Relaxed structures: Sc2Cu2Si3

One point defect at a time was put into Sc2Cu2Si3: Si vacancy (6-fold site); Cu-on-Sc antisite (9-fold site); Cu-on-Sc antisite (12-fold site). The perfect cell has 28 atoms. Its lattice was held, and the atoms relaxed.

Sc2Cu2Si3 (P21/m), relaxed in r2SCAN:
{"group": "P2_1/m", "cell": {"a": 3.959, "b": 6.429, "c": 8.657, "beta": 103.21}, "sites": [["Cu", "4f", 0.3076, 0.0565, 0.6154], ["Sc", "2e", 0.0499, 0.75, 0.0999], ["Sc", "2e", 0.1548, 0.25, 0.3097], ["Si", "2e", 0.2228, 0.75, 0.4455], ["Si", "4f", 0.4371, 0.5672, 0.8738]]}

Sc2Cu2Si3 (P21/m), relaxed in PBEsol:
{"group": "P2_1/m", "cell": {"a": 3.924, "b": 6.392, "c": 8.615, "beta": 103.15}, "sites": [["Cu", "4f", 0.3073, 0.0564, 0.6148], ["Sc", "2e", 0.0495, 0.75, 0.0991], ["Sc", "2e", 0.1544, 0.25, 0.309], ["Si", "2e", 0.2227, 0.75, 0.4453], ["Si", "4f", 0.4367, 0.5662, 0.873]]}

Sc2Cu2Si3 (P21/m), relaxed in r2SCAN+D3(BJ):
{"group": "P2_1/m", "cell": {"a": 3.93, "b": 6.39, "c": 8.606, "beta": 103.2}, "sites": [["Cu", "4f", 0.3076, 0.0564, 0.6154], ["Sc", "2e", 0.0498, 0.75, 0.0998], ["Sc", "2e", 0.1548, 0.25, 0.3096], ["Si", "2e", 0.2226, 0.75, 0.4451], ["Si", "4f", 0.437, 0.567, 0.8737]]}

A neutral Si vacancy (6-fold site) in Sc2Cu2Si3 (P21/m), 28-atom cell, relaxed in r2SCAN:
27
Lattice="3.9588 -0.0001 -6.4294 3.9588 -0.0001 6.4294 1.9796 -8.4281 0" pbc="T T T"
Sc 5.939 -5.808 -4.85
Si 3.96 -3.751 -4.825
Sc 3.957 -0.846 -4.826
Si 3.976 -7.337 -3.636
Cu 5.939 -3.304 -3.566
Cu 3.999 -5.142 -2.85
Si 5.935 -1.098 -2.78
Si 1.979 -1.048 -2.779
Sc 5.939 -7.631 -1.607
Sc 3.953 -2.656 -1.607
Cu 7.885 -5.153 -0.362
Cu 3.999 -5.142 -0.365
Si 5.935 -1.098 -0.434
Si 1.979 -1.048 -0.436
Si 7.901 -7.362 0.424
Si 3.976 -7.337 0.422
Cu 5.939 -3.304 0.351
Cu 1.982 -3.217 0.362
Sc 5.939 -5.808 1.636
Si 3.96 -3.751 1.61
Sc 3.957 -0.846 1.612
Si 3.943 -7.362 2.791
Cu 5.941 -3.218 2.853
Cu 3.926 -5.153 3.577
Sc 5.926 -7.579 4.822
Si 5.936 -4.679 4.822
Sc 3.966 -2.641 4.822

A neutral Si vacancy (6-fold site) in Sc2Cu2Si3 (P21/m), 28-atom cell, relaxed in PBEsol:
27
Lattice="3.9239 -0.0003 -6.3924 3.9239 -0.0003 6.3924 1.9626 -8.3895 0" pbc="T T T"
Sc 5.887 -5.784 -4.836
Si 3.926 -3.73 -4.797
Sc 3.922 -0.831 -4.801
Si 3.943 -7.296 -3.609
Cu 5.887 -3.311 -3.524
Cu 3.988 -5.112 -2.829
Si 5.881 -1.102 -2.773
Si 1.964 -1.049 -2.77
Sc 5.889 -7.589 -1.598
Sc 3.918 -2.638 -1.598
Cu 3.988 -5.112 -0.367
Cu 7.79 -5.125 -0.364
Si 5.881 -1.102 -0.423
Si 1.964 -1.049 -0.427
Cu 5.887 -3.311 0.328
Si 3.943 -7.296 0.413
Si 7.83 -7.324 0.416
Cu 1.964 -3.205 0.364
Sc 5.887 -5.784 1.64
Si 3.926 -3.73 1.601
Sc 3.922 -0.831 1.605
Si 3.906 -7.323 2.78
Cu 5.888 -3.205 2.832
Cu 3.866 -5.125 3.56
Sc 5.874 -7.557 4.794
Si 5.884 -4.666 4.794
Sc 3.932 -2.623 4.794

A neutral Si vacancy (6-fold site) in Sc2Cu2Si3 (P21/m), 28-atom cell, relaxed in r2SCAN+D3(BJ):
27
Lattice="3.9298 0 -6.3897 3.9298 0 6.3897 1.9649 -8.3786 0" pbc="T T T"
Sc 5.895 -5.773 -4.829
Si 3.931 -3.726 -4.796
Sc 3.928 -0.839 -4.798
Si 3.949 -7.293 -3.613
Cu 5.895 -3.294 -3.532
Cu 3.986 -5.112 -2.829
Si 5.89 -1.093 -2.765
Si 1.966 -1.042 -2.763
Sc 5.896 -7.572 -1.597
Sc 3.925 -2.641 -1.597
Cu 3.986 -5.112 -0.366
Cu 7.81 -5.124 -0.364
Si 5.89 -1.093 -0.43
Si 1.966 -1.042 -0.432
Cu 5.895 -3.294 0.337
Si 3.949 -7.293 0.418
Si 7.841 -7.319 0.421
Cu 1.968 -3.197 0.361
Sc 5.895 -5.773 1.634
Si 3.931 -3.726 1.601
Sc 3.928 -0.839 1.603
Si 3.911 -7.319 2.774
Cu 5.897 -3.197 2.834
Cu 3.88 -5.124 3.558
Sc 5.882 -7.537 4.792
Si 5.892 -4.658 4.792
Sc 3.937 -2.626 4.792

A neutral Cu-on-Sc antisite (9-fold site) in Sc2Cu2Si3 (P21/m), 28-atom cell, relaxed in r2SCAN:
28
Lattice="3.9588 -0.0001 -6.4294 3.9588 -0.0001 6.4294 1.9796 -8.4281 0" pbc="T T T"
Sc 5.923 -5.829 -4.892
Si 3.945 -3.769 -4.76
Sc 3.944 -0.865 -4.754
Cu 5.941 -3.256 -3.54
Cu 3.935 -5.202 -2.817
Si 1.983 -1.093 -2.724
Si 5.905 -1.09 -2.722
Cu 5.922 -6.841 -2.376
Si 5.926 -4.624 -1.553
Sc 3.94 -2.65 -1.558
Si 1.985 -1.085 -0.387
Si 5.901 -1.09 -0.383
Cu 3.956 -5.216 -0.328
Cu 7.893 -5.2 -0.317
Cu 1.945 -3.251 0.411
Cu 5.94 -3.257 0.431
Si 4.016 -7.4 0.473
Si 7.828 -7.398 0.464
Si 3.94 -3.773 1.635
Sc 5.924 -5.837 1.675
Sc 3.942 -0.886 1.656
Si 3.925 -7.4 2.823
Si 7.922 -7.406 2.813
Cu 5.901 -3.271 2.908
Cu 3.949 -5.188 3.606
Sc 5.925 -7.633 4.874
Si 5.92 -4.701 4.879
Sc 3.946 -2.632 4.876

A neutral Cu-on-Sc antisite (9-fold site) in Sc2Cu2Si3 (P21/m), 28-atom cell, relaxed in PBEsol:
28
Lattice="3.9239 -0.0003 -6.3924 3.9239 -0.0003 6.3924 1.9626 -8.3895 0" pbc="T T T"
Sc 5.872 -5.814 -4.852
Si 3.911 -3.748 -4.729
Sc 3.909 -0.851 -4.731
Cu 5.889 -3.245 -3.521
Cu 3.905 -5.179 -2.802
Si 1.973 -1.088 -2.713
Si 5.848 -1.089 -2.714
Cu 5.868 -6.857 -2.307
Sc 3.906 -2.636 -1.554
Si 5.874 -4.607 -1.548
Si 1.97 -1.09 -0.375
Si 5.847 -1.094 -0.373
Cu 3.917 -5.18 -0.324
Cu 7.828 -5.16 -0.312
Si 3.992 -7.356 0.45
Si 7.747 -7.351 0.438
Cu 5.888 -3.251 0.424
Cu 1.928 -3.25 0.403
Si 3.905 -3.752 1.626
Sc 5.871 -5.81 1.672
Sc 3.908 -0.871 1.653
Si 3.895 -7.358 2.806
Si 7.846 -7.364 2.793
Cu 5.85 -3.252 2.888
Cu 3.911 -5.163 3.584
Sc 5.874 -7.602 4.844
Si 5.868 -4.68 4.841
Sc 3.911 -2.61 4.843

A neutral Cu-on-Sc antisite (9-fold site) in Sc2Cu2Si3 (P21/m), 28-atom cell, relaxed in r2SCAN+D3(BJ):
28
Lattice="3.9298 0 -6.3897 3.9298 0 6.3897 1.9649 -8.3786 0" pbc="T T T"
Sc 5.88 -5.798 -4.854
Si 3.916 -3.743 -4.73
Sc 3.915 -0.858 -4.729
Cu 5.897 -3.238 -3.517
Cu 3.908 -5.173 -2.801
Si 1.972 -1.083 -2.708
Si 5.859 -1.082 -2.708
Cu 5.878 -6.831 -2.329
Sc 3.911 -2.634 -1.551
Si 5.883 -4.603 -1.544
Si 1.973 -1.079 -0.384
Si 5.855 -1.083 -0.381
Cu 3.925 -5.182 -0.325
Cu 7.837 -5.166 -0.314
Cu 1.931 -3.234 0.406
Cu 5.896 -3.238 0.425
Si 3.991 -7.354 0.463
Si 7.765 -7.35 0.454
Si 3.911 -3.747 1.626
Sc 3.914 -0.876 1.648
Sc 5.88 -5.8 1.666
Si 3.898 -7.355 2.803
Si 7.862 -7.36 2.793
Cu 5.859 -3.247 2.888
Cu 3.919 -5.16 3.582
Sc 5.881 -7.586 4.843
Si 5.876 -4.674 4.845
Sc 3.917 -2.613 4.844

A neutral Cu-on-Sc antisite (12-fold site) in Sc2Cu2Si3 (P21/m), 28-atom cell, relaxed in r2SCAN:
28
Lattice="3.9588 -0.0001 -6.4294 3.9588 -0.0001 6.4294 1.9796 -8.4281 0" pbc="T T T"
Si 3.962 -3.81 -4.885
Sc 5.94 -5.834 -4.825
Sc 3.957 -0.912 -4.825
Cu 5.891 -3.27 -3.577
Cu 3.963 -5.158 -2.857
Si 1.975 -1.095 -2.785
Si 5.934 -1.109 -2.78
Sc 5.936 -7.508 -1.607
Si 5.92 -4.654 -1.607
Cu 3.947 -1.813 -1.607
Cu 7.916 -5.262 -0.384
Cu 3.963 -5.158 -0.358
Si 1.975 -1.095 -0.43
Si 5.934 -1.109 -0.434
Cu 2.037 -3.275 0.346
Si 3.955 -7.378 0.418
Si 7.919 -7.416 0.444
Cu 5.891 -3.27 0.362
Sc 5.94 -5.834 1.611
Sc 3.957 -0.912 1.611
Si 3.962 -3.81 1.671
Si 3.96 -7.415 2.771
Si 7.914 -7.378 2.797
Cu 5.995 -3.275 2.869
Cu 3.958 -5.262 3.598
Sc 5.937 -7.619 4.822
Si 5.959 -4.692 4.822
Sc 3.963 -2.674 4.822

A neutral Cu-on-Sc antisite (12-fold site) in Sc2Cu2Si3 (P21/m), 28-atom cell, relaxed in PBEsol:
28
Lattice="3.9239 -0.0003 -6.3924 3.9239 -0.0003 6.3924 1.9626 -8.3895 0" pbc="T T T"
Si 3.929 -3.784 -4.876
Sc 5.888 -5.807 -4.799
Sc 3.92 -0.895 -4.805
Si 3.923 -7.326 -3.599
Cu 5.826 -3.253 -3.553
Cu 3.931 -5.113 -2.845
Si 1.961 -1.086 -2.774
Si 5.875 -1.107 -2.768
Sc 5.887 -7.512 -1.598
Si 5.871 -4.636 -1.598
Cu 3.906 -1.94 -1.598
Cu 7.847 -5.236 -0.384
Cu 3.931 -5.113 -0.351
Si 1.961 -1.086 -0.423
Si 5.875 -1.107 -0.428
Cu 2.037 -3.251 0.34
Si 7.846 -7.376 0.44
Si 3.923 -7.326 0.403
Cu 5.826 -3.253 0.356
Sc 5.888 -5.807 1.603
Sc 3.92 -0.895 1.608
Si 3.929 -3.784 1.68
Si 3.922 -7.376 2.756
Cu 5.961 -3.252 2.856
Cu 3.923 -5.235 3.58
Sc 5.881 -7.591 4.794
Si 5.908 -4.669 4.794
Sc 3.929 -2.649 4.794

A neutral Cu-on-Sc antisite (12-fold site) in Sc2Cu2Si3 (P21/m), 28-atom cell, relaxed in r2SCAN+D3(BJ):
28
Lattice="3.9298 0 -6.3897 3.9298 0 6.3897 1.9649 -8.3786 0" pbc="T T T"
Si 3.933 -3.781 -4.864
Sc 5.896 -5.798 -4.797
Sc 3.927 -0.902 -4.8
Cu 5.84 -3.248 -3.551
Cu 3.935 -5.119 -2.842
Si 1.963 -1.084 -2.768
Si 5.887 -1.101 -2.763
Sc 5.894 -7.482 -1.597
Si 5.877 -4.63 -1.597
Cu 3.916 -1.871 -1.597
Cu 7.858 -5.231 -0.382
Cu 3.935 -5.119 -0.353
Si 1.963 -1.084 -0.427
Si 5.887 -1.101 -0.432
Cu 2.03 -3.249 0.342
Si 7.859 -7.371 0.442
Si 3.928 -7.33 0.412
Cu 5.84 -3.248 0.357
Sc 5.896 -5.798 1.602
Sc 3.927 -0.902 1.605
Si 3.933 -3.781 1.67
Si 3.93 -7.371 2.753
Si 7.857 -7.33 2.782
Cu 5.96 -3.249 2.853
Cu 3.929 -5.231 3.577
Sc 5.892 -7.574 4.792
Si 5.916 -4.664 4.792
Sc 3.934 -2.653 4.792
